Crystal record: TiCoPtAl (Pmmm)

The starting structure is that of TiCo (Pm-3m), with 1/2 of the Ti replaced by Al and 1/2 of the Co replaced by Pt in one ordered arrangement.

Structure relaxed by PBE in the program Quantum ESPRESSO. Also run on that structure: LAK (VASP). Relaxed separately: the machine-learned potential MACE-MPA-0 and PBEsol (VASP).

Computing times, on virtual CPUs of a shared server
Method | k-points | One run
PBE (Quantum ESPRESSO) | 11×9×9 | 92 s on 8 CPUs
PBEsol (VASP) | 11×9×9 | not given
LAK (VASP) | 11×9×9 | not given
MACE-MPA-0 | n/a | under 1 s on 1 CPU
One run is the wall time to compute the 4-atom cell from scratch, at fixed geometry with those k-points, plus any analysis of its bands, orbitals and charges, which differs between methods.

The density of states is a broadened average over interpolated bands, and can be 20% or more from the value at the Fermi level itself. Bulk TiCoPtAl was computed with parallel spins. At its relaxed geometry under PBE, the lower of two antiparallel starts ends within 15 meV per magnetic atom, so the true order is left open.

The crystal is orthorhombic (Pmmm). Its primitive cell in JSON:
{"lattice_angstrom": [[3.3802, 0.0, 0.0], [0.0, 4.1477, 0.0], [0.0, 0.0, 4.0125]], "species": ["Al", "Ti", "Co", "Pt"], "fractional": [[0.0, 0.5, 0.5], [0.0, 0.0, 0.0], [0.5, 0.0, 0.5], [0.5, 0.5, 0.0]]}

Property | PBE | MACE-MPA-0 | LAK | PBEsol
Formation energy (eV/atom) | −0.665 | −0.711 | n/a | −0.695
Spin moment per atom (μB) | 0.22 | n/a | 0.32 | 0.19
Volume per atom (Å³) | 14.06 | 13.85 | n/a | 13.59
Bulk modulus (GPa) | n/a | 186 | n/a | n/a
Density of states at E_F (states/eV per atom) | 0.74 | n/a | 0.41 | 0.75
Highest phonon at Γ (cm⁻¹) | n/a | 340 | n/a | n/a

It has no band gap in PBE, and the states at the Fermi level are mainly Co d and Ti d. The force field EAM has no result, as it relaxes the crystal to another structure.

At 0 K, local-orbital revPBE in the program SIESTA finds no imaginary vibration at the zone centre, though MACE-MPA-0 finds it unstable, with imaginary vibration in a supercell of 64 atoms (down to 69i cm⁻¹).